Relaxed structures: BI3

Hydrostatic pressure was applied to BI3. The atoms and the lattice relaxed at each pressure.

BI3 (P63/m), relaxed in rev-vdW-DF2 (Quantum ESPRESSO) (doubtful: two programs disagree under rev-vdW-DF2):
{"group": "P6_3/m", "cell": {"a": 7.014, "c": 7.237}, "sites": [["B", "2c", "1/3", "2/3", 0.25], ["I", "6h", 0.039, 0.3539, 0.25]]}

BI3 (P63/m), relaxed in LDA (SIESTA):
{"group": "P6_3/m", "cell": {"a": 6.758, "c": 6.818}, "sites": [["B", "2c", "1/3", "2/3", 0.25], ["I", "6h", 0.0282, 0.3446, 0.25]]}

BI3 (P63/m), at 2 GPa, relaxed in HSE06+D3 (VASP):
{"group": "P6_3/m", "cell": {"a": 6.748, "c": 6.878}, "sites": [["B", "2c", "1/3", "2/3", 0.25], ["I", "6h", 0.0304, 0.3474, 0.25]]}

BI3 (P63/m), at 2 GPa, relaxed in rev-vdW-DF2 (Quantum ESPRESSO):
{"group": "P6_3/m", "cell": {"a": 6.694, "c": 6.728}, "sites": [["B", "2c", "1/3", "2/3", 0.25], ["I", "6h", 0.023, 0.3433, 0.25]]}

BI3 (P63/m), at 2 GPa, relaxed in r2SCAN+D3(BJ) (VASP):
{"group": "P6_3/m", "cell": {"a": 6.713, "c": 6.78}, "sites": [["B", "2c", "1/3", "2/3", 0.25], ["I", "6h", 0.026, 0.3459, 0.25]]}

BI3 (P63/m), at 2 GPa, relaxed in LDA (SIESTA):
{"group": "P6_3/m", "cell": {"a": 6.552, "c": 6.511}, "sites": [["B", "2c", "1/3", "2/3", 0.25], ["I", "6h", 0.0168, 0.3382, 0.25]]}

BI3 (P63/m), at 4 GPa, relaxed in HSE06+D3 (VASP):
{"group": "P6_3/m", "cell": {"a": 6.555, "c": 6.569}, "sites": [["B", "2c", "1/3", "2/3", 0.25], ["I", "6h", 0.0207, 0.3409, 0.25]]}

BI3 (P63/m), at 4 GPa, relaxed in rev-vdW-DF2 (Quantum ESPRESSO):
{"group": "P6_3/m", "cell": {"a": 6.536, "c": 6.483}, "sites": [["B", "2c", "1/3", "2/3", 0.25], ["I", "6h", 0.0153, 0.3379, 0.25]]}

BI3 (P63/m), at 4 GPa, relaxed in r2SCAN+D3(BJ) (VASP):
{"group": "P6_3/m", "cell": {"a": 6.554, "c": 6.537}, "sites": [["B", "2c", "1/3", "2/3", 0.25], ["I", "6h", 0.0184, 0.3405, 0.25]]}

BI3 (P63/m), at 4 GPa, relaxed in LDA (SIESTA):
{"group": "P6_3/m", "cell": {"a": 6.427, "c": 6.327}, "sites": [["B", "2c", "1/3", "2/3", 0.25], ["I", "6h", 0.0105, 0.334, 0.25]]}

BI3 (P63/m), at 6 GPa, relaxed in HSE06+D3 (VASP):
{"group": "P6_3/m", "cell": {"a": 6.429, "c": 6.375}, "sites": [["B", "2c", "1/3", "2/3", 0.25], ["I", "6h", 0.0145, 0.3367, 0.25]]}

BI3 (P63/m), at 6 GPa, relaxed in rev-vdW-DF2 (Quantum ESPRESSO):
{"group": "P6_3/m", "cell": {"a": 6.426, "c": 6.318}, "sites": [["B", "2c", "1/3", "2/3", 0.25], ["I", "6h", 0.0101, 0.3342, 0.25]]}

BI3 (P63/m), at 6 GPa, relaxed in r2SCAN+D3(BJ) (VASP):
{"group": "P6_3/m", "cell": {"a": 6.444, "c": 6.371}, "sites": [["B", "2c", "1/3", "2/3", 0.25], ["I", "6h", 0.0133, 0.3368, 0.25]]}

BI3 (P63/m), at 6 GPa, relaxed in LDA (SIESTA):
{"group": "P6_3/m", "cell": {"a": 6.335, "c": 6.192}, "sites": [["B", "2c", "1/3", "2/3", 0.25], ["I", "6h", 0.006, 0.3309, 0.25]]}

BI3 (P63/m), at 8 GPa, relaxed in HSE06+D3 (VASP):
{"group": "P6_3/m", "cell": {"a": 6.335, "c": 6.231}, "sites": [["B", "2c", "1/3", "2/3", 0.25], ["I", "6h", 0.01, 0.3336, 0.25]]}

BI3 (P63/m), at 8 GPa, relaxed in rev-vdW-DF2 (Quantum ESPRESSO):
{"group": "P6_3/m", "cell": {"a": 6.34, "c": 6.191}, "sites": [["B", "2c", "1/3", "2/3", 0.25], ["I", "6h", 0.0061, 0.3313, 0.25]]}

BI3 (P63/m), at 8 GPa, relaxed in r2SCAN+D3(BJ) (VASP):
{"group": "P6_3/m", "cell": {"a": 6.358, "c": 6.244}, "sites": [["B", "2c", "1/3", "2/3", 0.25], ["I", "6h", 0.0094, 0.3339, 0.25]]}

BI3 (P63/m), at 8 GPa, relaxed in LDA (SIESTA):
{"group": "P6_3/m", "cell": {"a": 6.262, "c": 6.084}, "sites": [["B", "2c", "1/3", "2/3", 0.25], ["I", "6h", 0.0024, 0.3285, 0.25]]}
